Relaxed structures: SiC

The amount of Cd in SiC was varied, by putting it in place of one Si atom (site 1 of 8) in cells of 48 and 16 atoms. In each cell the atoms and the lattice relaxed.

Cd substituting for Si (site 1 of 8) in SiC (R3m), 4.17% Cd, spin-polarized, relaxed in r2SCAN:
48
Lattice="0 5.3664 -0.0002 -4.6475 2.6832 -0.0003 -1.548 0.8937 20.3037" pbc="T T T"
Cd 0 0 0.001
Si -1.549 2.684 0.018
Si -3.099 5.366 0.017
C -1.771 1.022 0.772
C -2.878 3.705 0.772
C -4.647 6.006 0.771
Si -1.568 0.905 2.622
Si -3.078 3.588 2.621
Si -4.647 6.238 2.621
C -3.113 1.797 3.252
C -4.647 4.453 3.252
C -1.533 4.481 3.252
Si -3.103 1.792 5.148
Si -4.647 4.465 5.148
Si -1.543 4.475 5.148
C -1.552 0.896 5.777
C -3.094 3.579 5.776
C -4.647 6.256 5.776
Si -1.55 0.895 7.666
Si -3.096 3.578 7.666
Si -4.647 6.259 7.665
C -4.646 2.683 8.286
C -1.548 2.683 8.289
C -3.098 5.366 8.289
Si -4.647 2.683 10.177
Si -1.548 2.683 10.179
Si -3.098 5.366 10.179
C -3.097 1.788 10.801
C -4.648 4.471 10.8
C -1.548 4.473 10.801
Si -3.096 1.787 12.691
Si -4.649 4.47 12.691
Si -1.548 4.474 12.691
C -1.549 0.894 13.326
C -3.098 3.577 13.306
C -4.647 6.26 13.306
Si -1.549 0.894 15.228
Si -3.098 3.577 15.193
Si -4.647 6.261 15.193
C -4.628 2.672 15.819
C -1.549 2.705 15.819
C -3.117 5.355 15.819
Si -4.633 2.675 17.726
Si -1.549 2.699 17.726
Si -3.112 5.358 17.726
C -1.549 0.894 18.134
C -3.098 3.577 18.407
C -4.647 6.261 18.407

Cd substituting for Si (site 1 of 8) in SiC (R3m), 4.17% Cd, spin-polarized, relaxed in PBEsol (doubtful):
48
Lattice="0.0001 5.3594 0 -4.6413 2.6796 0 -1.5471 0.8932 20.3199" pbc="T T T"
Si -1.548 2.68 0
Si -3.095 5.36 0
C -1.757 1.014 0.777
C -2.886 3.694 0.777
C -4.642 6.012 0.777
Si -1.566 0.904 2.627
Si -3.075 3.584 2.627
Si -4.641 6.231 2.627
C -3.11 1.795 3.262
C -4.641 4.448 3.262
C -1.532 4.475 3.262
Si -3.1 1.79 5.157
Si -4.641 4.46 5.157
Si -1.541 4.47 5.157
C -1.551 0.896 5.786
C -3.091 3.575 5.786
C -4.641 6.248 5.786
Si -1.548 0.894 7.676
Si -3.093 3.574 7.676
Si -4.641 6.251 7.676
C -4.641 2.679 8.295
C -1.547 2.68 8.299
C -3.094 5.359 8.299
Si -4.641 2.679 10.188
Si -1.547 2.68 10.189
Si -3.095 5.359 10.189
C -3.093 1.786 10.81
C -4.642 4.465 10.81
C -1.547 4.468 10.81
Si -3.091 1.785 12.703
Si -4.644 4.464 12.702
Si -1.547 4.47 12.702
C -1.547 0.893 13.339
C -3.094 3.573 13.314
C -4.641 6.252 13.314
Si -1.547 0.893 15.245
Si -3.094 3.573 15.203
Si -4.641 6.252 15.203
C -4.62 2.667 15.827
C -1.547 2.704 15.828
C -3.115 5.347 15.828
Si -4.631 2.674 17.734
Si -1.547 2.691 17.734
Si -3.104 5.354 17.734
C -1.547 0.893 18.154
C -3.094 3.573 18.414
C -4.641 6.253 18.414
Cd -1.548 0.894 20.302

Cd substituting for Si (site 1 of 8) in SiC (R3m), 12.5% Cd, relaxed in r2SCAN:
16
Lattice="-1.5426 2.6719 0 1.5426 2.6719 0 -1.5426 -0.8906 -21.2376" pbc="T T T"
C -1.543 2.672 -20.022
Si -1.543 2.672 -18.158
C -1.543 0.891 -17.525
Si -1.543 0.891 -15.621
C -1.543 2.672 -14.998
Si -1.543 2.672 -13.102
C 0 1.781 -12.485
Si 0 1.781 -10.587
C 0 3.563 -9.97
Si 0 3.563 -8.072
C -1.543 2.672 -7.453
Si -1.543 2.672 -5.554
C 0 1.781 -4.937
Si 0 1.781 -3.019
C -1.543 2.672 -2.442
Cd -1.543 2.672 -0.243

Cd substituting for Si (site 1 of 8) in SiC (R3m), 12.5% Cd, relaxed in PBEsol:
16
Lattice="-1.5418 2.6705 0 1.5418 2.6705 0 -1.5418 -0.8902 -21.1864" pbc="T T T"
C -1.542 2.671 -19.998
Si -1.542 2.671 -18.133
C -1.542 0.89 -17.499
Si -1.542 0.89 -15.596
C -1.542 2.671 -14.973
Si -1.542 2.671 -13.077
C 0 1.78 -12.459
Si 0 1.78 -10.562
C 0 3.561 -9.944
Si 0 3.561 -8.047
C -1.542 2.671 -7.427
Si -1.542 2.671 -5.528
C 0 1.78 -4.911
Si 0 1.78 -2.995
C -1.542 2.671 -2.414
Cd -1.542 2.671 -0.232
